Relaxed structures: Mo4S2Se3Te3

A uniaxial stress strained Mo4S2Se3Te3 along [100]. Positive strain is tensile. Indices refer to the conventional cell of the ordered crystal (Pm). The atoms and the rest of the lattice relaxed, so that the only stress is the imposed one.

Mo4S2Se3Te3 (Pm), -0.75% uniaxial strain along [100], relaxed in PBE+D3(BJ) (VASP):
{"group": "Pm", "cell": {"a": 5.904, "b": 3.311, "c": 12.807, "beta": 92.29}, "sites": [["Mo", "1a", 0.1712, 0, 0.0209], ["Mo", "1a", 0.7194, 0, 0.4828], ["Mo", "1b", 0.3302, 0.5, 0.4958], ["Mo", "1b", 0.7805, 0.5, 0.0083], ["S", "1a", 0.095, 0, 0.3983], ["S", "1a", 0.5607, 0, 0.1025], ["Se", "1a", 0.4582, 0, 0.6338], ["Se", "1b", 0.5907, 0.5, 0.3432], ["Se", "1b", 0.9573, 0.5, 0.6011], ["Te", "1a", 0.8834, 0, 0.8509], ["Te", "1b", 0.0676, 0.5, 0.1788], ["Te", "1b", 0.3857, 0.5, 0.8835]]}

Mo4S2Se3Te3 (Pm), +0.75% uniaxial strain along [100], relaxed in PBE+D3(BJ) (VASP):
{"group": "Pm", "cell": {"a": 5.993, "b": 3.296, "c": 12.748, "beta": 92.46}, "sites": [["Mo", "1a", 0.1697, 0, 0.0207], ["Mo", "1a", 0.7203, 0, 0.4831], ["Mo", "1b", 0.3314, 0.5, 0.4956], ["Mo", "1b", 0.7787, 0.5, 0.0083], ["S", "1a", 0.0945, 0, 0.3991], ["S", "1a", 0.5579, 0, 0.1013], ["Se", "1a", 0.4615, 0, 0.6341], ["Se", "1b", 0.5899, 0.5, 0.3431], ["Se", "1b", 0.9606, 0.5, 0.6007], ["Te", "1a", 0.8838, 0, 0.8505], ["Te", "1b", 0.0653, 0.5, 0.1791], ["Te", "1b", 0.3864, 0.5, 0.8845]]}

Mo4S2Se3Te3 (Pm), +1.5% uniaxial strain along [100], relaxed in PBE+D3(BJ) (VASP):
{"group": "Pm", "cell": {"a": 6.037, "b": 3.287, "c": 12.724, "beta": 92.56}, "sites": [["Mo", "1a", 0.1684, 0, 0.0205], ["Mo", "1a", 0.7217, 0, 0.4833], ["Mo", "1b", 0.3328, 0.5, 0.4954], ["Mo", "1b", 0.7766, 0.5, 0.0085], ["S", "1a", 0.0953, 0, 0.3994], ["S", "1a", 0.5557, 0, 0.1009], ["Se", "1a", 0.464, 0, 0.6341], ["Se", "1b", 0.5904, 0.5, 0.3431], ["Se", "1b", 0.9633, 0.5, 0.6005], ["Te", "1a", 0.8828, 0, 0.8504], ["Te", "1b", 0.0635, 0.5, 0.1791], ["Te", "1b", 0.3856, 0.5, 0.8847]]}

Mo4S2Se3Te3 (Pm), +1.5% uniaxial strain along [100], other dimensions held, relaxed in PBE+D3(BJ) (VASP):
{"group": "Pm", "cell": {"a": 6.037, "b": 3.304, "c": 12.775, "beta": 92.44}, "sites": [["Mo", "1a", 0.1696, 0, 0.0208], ["Mo", "1a", 0.72, 0, 0.4831], ["Mo", "1b", 0.3312, 0.5, 0.4953], ["Mo", "1b", 0.7786, 0.5, 0.0086], ["S", "1a", 0.0946, 0, 0.3997], ["S", "1a", 0.5573, 0, 0.1004], ["Se", "1a", 0.4615, 0, 0.6333], ["Se", "1b", 0.59, 0.5, 0.3437], ["Se", "1b", 0.9606, 0.5, 0.5998], ["Te", "1a", 0.8844, 0, 0.8514], ["Te", "1b", 0.0649, 0.5, 0.1786], ["Te", "1b", 0.3874, 0.5, 0.8856]]}
